Relaxed structures: Mo4Se3S5

Biaxial strain was applied to Mo4Se3S5 in the (100) plane. Positive strain is tensile. Indices refer to the conventional cell of the ordered crystal (Cm). On the hexagonal axes of the simpler crystal in which S and Se aren't told apart, (100) is of the type {0001}. The atoms and the rest of the lattice relaxed, so that the only stress is the imposed one.

Mo4Se3S5 (Cm), -1.2% biaxial strain in the (100) plane, relaxed in r2SCAN+D3(BJ) (VASP):
{"group": "Cm", "cell": {"a": 25.939, "b": 3.179, "c": 5.499, "beta": 101.67}, "sites": [["Mo", "2a", 0.1257, 0, 0.4642], ["Mo", "2a", 0.1257, 0.5, 0.9638], ["Mo", "2a", 0.3731, 0.5, 0.5371], ["Mo", "2a", 0.3732, 0, 0.0327], ["S", "2a", 0.0656, 0.5, 0.2394], ["S", "2a", 0.1859, 0, 0.8545], ["S", "2a", 0.3118, 0, 0.6432], ["S", "2a", 0.3128, 0.5, 0.1438], ["S", "2a", 0.434, 0, 0.7599], ["Se", "2a", 0.0579, 0, 0.7335], ["Se", "2a", 0.1935, 0.5, 0.3623], ["Se", "2a", 0.4407, 0.5, 0.2656]]}

Mo4Se3S5 (Cm), -1.2% biaxial strain in the (100) plane, relaxed in PBE+D3(BJ) (VASP):
{"group": "Cm", "cell": {"a": 25.402, "b": 3.158, "c": 5.459, "beta": 101.84}, "sites": [["Mo", "2a", 0.1268, 0, 0.4632], ["Mo", "2a", 0.1269, 0.5, 0.9672], ["Mo", "2a", 0.3743, 0, 0.0362], ["Mo", "2a", 0.3745, 0.5, 0.5358], ["S", "2a", 0.0641, 0.5, 0.2383], ["S", "2a", 0.1891, 0, 0.8582], ["S", "2a", 0.1899, 0.5, 0.3586], ["S", "2a", 0.3122, 0.5, 0.1437], ["S", "2a", 0.4363, 0, 0.7626], ["Se", "2a", 0.057, 0, 0.7326], ["Se", "2a", 0.3045, 0, 0.6355], ["Se", "2a", 0.4444, 0.5, 0.2682]]}

Mo4Se3S5 (Cm), -2.4% biaxial strain in the (100) plane, relaxed in r2SCAN+D3(BJ) (VASP):
{"group": "Cm", "cell": {"a": 26.056, "b": 3.14, "c": 5.432, "beta": 101.47}, "sites": [["Mo", "2a", 0.1257, 0, 0.4644], ["Mo", "2a", 0.1258, 0.5, 0.9641], ["Mo", "2a", 0.3731, 0.5, 0.5365], ["Mo", "2a", 0.3731, 0, 0.0328], ["S", "2a", 0.0654, 0.5, 0.2395], ["S", "2a", 0.1862, 0, 0.855], ["S", "2a", 0.3117, 0, 0.6429], ["S", "2a", 0.3125, 0.5, 0.1433], ["S", "2a", 0.4342, 0, 0.7598], ["Se", "2a", 0.0577, 0, 0.7335], ["Se", "2a", 0.1937, 0.5, 0.3626], ["Se", "2a", 0.441, 0.5, 0.2656]]}

Mo4Se3S5 (Cm), -2.4% biaxial strain in the (100) plane, relaxed in PBE+D3(BJ) (VASP):
{"group": "Cm", "cell": {"a": 25.504, "b": 3.12, "c": 5.393, "beta": 101.66}, "sites": [["Mo", "2a", 0.1255, 0, 0.4644], ["Mo", "2a", 0.1258, 0.5, 0.964], ["Mo", "2a", 0.3731, 0, 0.033], ["Mo", "2a", 0.3731, 0.5, 0.5363], ["S", "2a", 0.0634, 0.5, 0.2372], ["S", "2a", 0.1881, 0, 0.8568], ["S", "2a", 0.3099, 0, 0.6411], ["S", "2a", 0.3106, 0.5, 0.1412], ["S", "2a", 0.436, 0, 0.7618], ["Se", "2a", 0.0554, 0, 0.7316], ["Se", "2a", 0.1958, 0.5, 0.3649], ["Se", "2a", 0.4432, 0.5, 0.2676]]}

Mo4Se3S5 (Cm), -3.6% biaxial strain in the (100) plane, relaxed in r2SCAN+D3(BJ) (VASP):
{"group": "Cm", "cell": {"a": 26.177, "b": 3.102, "c": 5.365, "beta": 101.26}, "sites": [["Mo", "2a", 0.1257, 0, 0.4645], ["Mo", "2a", 0.1258, 0.5, 0.9642], ["Mo", "2a", 0.3731, 0.5, 0.5361], ["Mo", "2a", 0.3731, 0, 0.033], ["S", "2a", 0.0652, 0.5, 0.2394], ["S", "2a", 0.1864, 0, 0.8553], ["S", "2a", 0.3115, 0, 0.6427], ["S", "2a", 0.3123, 0.5, 0.1429], ["S", "2a", 0.4343, 0, 0.7598], ["Se", "2a", 0.0575, 0, 0.7335], ["Se", "2a", 0.1939, 0.5, 0.3629], ["Se", "2a", 0.4412, 0.5, 0.2656]]}

Mo4Se3S5 (Cm), -3.6% biaxial strain in the (100) plane, relaxed in PBE+D3(BJ) (VASP):
{"group": "Cm", "cell": {"a": 25.613, "b": 3.081, "c": 5.327, "beta": 101.48}, "sites": [["Mo", "2a", 0.1255, 0, 0.4645], ["Mo", "2a", 0.1258, 0.5, 0.9641], ["Mo", "2a", 0.3731, 0, 0.0332], ["Mo", "2a", 0.3731, 0.5, 0.5359], ["S", "2a", 0.0631, 0.5, 0.237], ["S", "2a", 0.1884, 0, 0.8573], ["S", "2a", 0.3097, 0, 0.6408], ["S", "2a", 0.3103, 0.5, 0.1406], ["S", "2a", 0.4363, 0, 0.762], ["Se", "2a", 0.0552, 0, 0.7314], ["Se", "2a", 0.196, 0.5, 0.3653], ["Se", "2a", 0.4435, 0.5, 0.2678]]}

Mo4Se3S5 (Cm), -3.6% biaxial strain in the (100) plane, other dimensions held, relaxed in r2SCAN+D3(BJ) (VASP):
{"group": "Cm", "cell": {"a": 25.791, "b": 3.102, "c": 5.365, "beta": 101.45}, "sites": [["Mo", "2a", 0.1257, 0, 0.4646], ["Mo", "2a", 0.1258, 0.5, 0.9642], ["Mo", "2a", 0.3731, 0, 0.0329], ["Mo", "2a", 0.3731, 0.5, 0.536], ["S", "2a", 0.0643, 0.5, 0.2384], ["S", "2a", 0.1874, 0, 0.8563], ["S", "2a", 0.3106, 0, 0.6418], ["S", "2a", 0.3113, 0.5, 0.1418], ["S", "2a", 0.4352, 0, 0.7608], ["Se", "2a", 0.0566, 0, 0.7328], ["Se", "2a", 0.1948, 0.5, 0.364], ["Se", "2a", 0.4421, 0.5, 0.2664]]}

Mo4Se3S5 (Cm), -3.6% biaxial strain in the (100) plane, other dimensions held, relaxed in PBE+D3(BJ) (VASP):
{"group": "Cm", "cell": {"a": 25.266, "b": 3.081, "c": 5.327, "beta": 101.61}, "sites": [["Mo", "2a", 0.1255, 0, 0.4642], ["Mo", "2a", 0.1258, 0.5, 0.9638], ["Mo", "2a", 0.373, 0, 0.0335], ["Mo", "2a", 0.3731, 0.5, 0.5362], ["S", "2a", 0.0623, 0.5, 0.2359], ["S", "2a", 0.1893, 0, 0.8576], ["S", "2a", 0.3089, 0, 0.6405], ["S", "2a", 0.3094, 0.5, 0.1402], ["S", "2a", 0.4371, 0, 0.7631], ["Se", "2a", 0.0543, 0, 0.7308], ["Se", "2a", 0.1968, 0.5, 0.3658], ["Se", "2a", 0.4444, 0.5, 0.2685]]}
